Relaxed structures: InGaSSe

In InGaSSe, one In atom in 8 was replaced by Mg, Cd or Pb. All runs used one cell of 32 atoms, in which the atoms and the lattice relaxed.

Mg substituting for In in InGaSSe (P2/m), 1 in 8, relaxed in PBEsol:
32
Lattice="-4.4182 7.6812 0.1065 -4.4182 -7.6812 0.1065 4.2374 0 10.4054" pbc="T T T"
Ga -3.85 -3.829 1.216
Ga -3.894 0.007 1.223
Ga -3.894 3.833 1.223
Ga -8.268 -0.012 1.323
S -2.465 -1.893 1.512
S -6.883 -1.947 1.619
S -6.881 1.92 1.58
S -2.493 1.92 1.573
Se -0.066 0.005 3.539
Se -4.485 -3.845 3.646
Se -4.551 -0.006 3.628
Se -4.551 3.846 3.628
In -2.002 -5.761 3.956
In -1.925 -1.901 3.975
In -1.895 1.92 4.001
In -1.925 5.742 3.975
In -2.735 -1.915 6.649
In -2.709 1.92 6.64
In -2.735 5.756 6.649
Mg -2.578 -5.761 6.824
Se -0.15 -3.87 6.965
Se -0.01 0.066 6.952
Se -0.01 3.774 6.952
Se -4.568 0.029 7.071
S 2.301 -1.951 8.982
S -2.117 -1.889 9.088
S -2.108 1.92 9.072
S 2.306 1.92 9.076
Ga -0.682 0.008 9.334
Ga 3.668 0.004 9.291
Ga -0.682 3.832 9.334
Ga -0.75 -3.845 9.397

Cd substituting for In in InGaSSe (P2/m), 1 in 8, relaxed in PBEsol:
32
Lattice="-4.4859 7.6869 0.1087 -4.4859 -7.6869 0.1087 4.2954 0 10.3456" pbc="T T T"
Ga -3.93 -3.841 1.221
Ga -3.955 0.001 1.227
Ga -3.955 3.843 1.227
Ga -8.416 -0.002 1.33
S -2.544 -1.912 1.521
S -7.03 -1.931 1.63
S -7.027 1.922 1.614
S -2.557 1.922 1.551
Se -0.106 -0.004 3.52
Se -4.592 -3.839 3.629
Se -4.626 0.007 3.623
Se -4.626 3.837 3.623
In -1.994 -5.765 3.965
In -1.928 -1.923 3.958
In -1.905 1.922 3.975
In -1.928 5.766 3.958
Cd -2.679 -5.765 6.637
In -2.761 -1.917 6.623
In -2.757 1.922 6.614
In -2.761 5.76 6.623
Se -0.088 -3.856 6.931
Se -0.06 0.003 6.904
Se -0.06 3.84 6.904
Se -4.574 0.013 7.04
S 2.354 -1.921 8.946
S -2.107 1.922 9.035
S 2.35 1.922 8.973
S -2.132 -1.923 9.055
Ga 3.731 0.02 9.229
Ga -0.755 -3.863 9.337
Ga -0.702 -0.009 9.291
Ga -0.702 3.853 9.291

Pb substituting for In in InGaSSe (P2/m), 1 in 8, relaxed in PBEsol:
32
Lattice="-4.4329 7.7355 0.0869 -4.4329 -7.7355 0.0869 4.2931 0 10.5199" pbc="T T T"
Ga -3.894 -3.84 1.213
Ga -3.884 -0.015 1.227
Ga -3.884 3.883 1.227
Ga -8.327 -0.027 1.3
S -6.947 1.934 1.438
S -2.475 -1.936 1.512
S -2.502 1.934 1.535
S -6.908 -1.932 1.599
Se -0.08 0.011 3.547
Se -4.513 -3.879 3.634
Se -4.53 -0.015 3.639
Se -4.53 3.882 3.639
In -1.942 -5.802 3.767
In -1.931 -1.916 3.991
In -1.922 1.934 3.998
In -1.931 5.783 3.991
Pb -2.555 -5.802 6.706
In -2.622 -1.923 6.718
In -2.642 1.934 6.696
In -2.622 5.791 6.718
Se -0.039 -3.869 7.092
Se -0.062 -0.04 7.075
Se -0.062 3.908 7.075
Se -4.472 0.001 7.179
S 2.326 -1.934 9.113
S -2.068 1.934 9.149
S -2.107 -1.934 9.199
S 2.331 1.934 9.246
Ga 3.724 -0.015 9.411
Ga -0.709 -3.852 9.498
Ga -0.693 -0.01 9.483
Ga -0.693 3.878 9.483
